Computed properties of Zr6Ti12O (R-3m)

The starting structure is a calculated one from the Alexandria database (agm006112696).

Structure relaxed by r2SCAN in our DFT code. Also run on that structure: the hybrid HSE06 (our DFT code). Relaxed separately: PBEsol (our DFT code).

Computing times, on virtual CPUs of a shared AMD EPYC server
Method | k-points | One run
r2SCAN (our DFT code) | 5×5×5 | 1.9 min on 1 CPU
r2SCAN (VASP) | 5×5×5 | not given
PBEsol (our DFT code) | 5×5×5 | 58 s on 1 CPU
r2SCAN (our DFT code, second run) | 5×5×5 | 74 s on 1 CPU
HSE06 (our DFT code) | 5×5×5 | 70 s on 12 CPUs
HISS (our DFT code) | 5×5×5 | 1.7 min on 12 CPUs
One run is the wall time to compute the 19-atom cell from scratch, at fixed geometry with those k-points, plus any analysis of its bands, orbitals and charges, which differs between methods.

HSE06 tends to make a metal's bands too wide and its moments too large, so a GGA is often nearer to measurement. The density of states is a broadened average over interpolated bands, and can be 20% or more from the value at the Fermi level itself.

The crystal is trigonal (R-3m). Its primitive cell in extended XYZ format, in Å:
19
Lattice="4.5837 2.6464 4.8308 -4.5837 2.6464 4.8308 0 -5.2928 4.8308" pbc="T T T"
O 0 0 0
Ti -3.106 1.793 6.038
Ti 3.106 -1.793 8.455
Ti 0 -3.586 6.038
Ti 0 3.586 8.455
Ti 3.106 1.793 6.038
Ti -3.106 -1.793 8.455
Ti 1.519 -0.877 6.126
Ti -1.519 0.877 8.366
Ti 0 1.754 6.126
Ti 0 -1.754 8.366
Ti -1.519 -0.877 6.126
Ti 1.519 0.877 8.366
Zr 1.56 -0.901 10.831
Zr -1.56 0.901 3.661
Zr 0 1.802 10.831
Zr 0 -1.802 3.661
Zr -1.56 -0.901 10.831
Zr 1.56 0.901 3.661

Formation energy (eV/atom): r2SCAN gives −0.273, PBEsol gives −0.271
Volume per atom (Å³): r2SCAN gives 18.50, PBEsol gives 17.83
Bulk modulus (GPa): PBEsol gives 114
Density of states within 0.4 eV of E_F (states/eV per atom): r2SCAN gives 1.07, HSE06 gives 0.69, PBEsol gives 1.20
Shear modulus (GPa): PBEsol gives 35
Debye temperature from elasticity (K): PBEsol gives 319

It has no band gap in r2SCAN, and the states at the Fermi level are mainly Ti d and Zr d. It has none in HSE06 or HISS either.

At 0 K, PBEsol finds no imaginary vibration at the zone centre.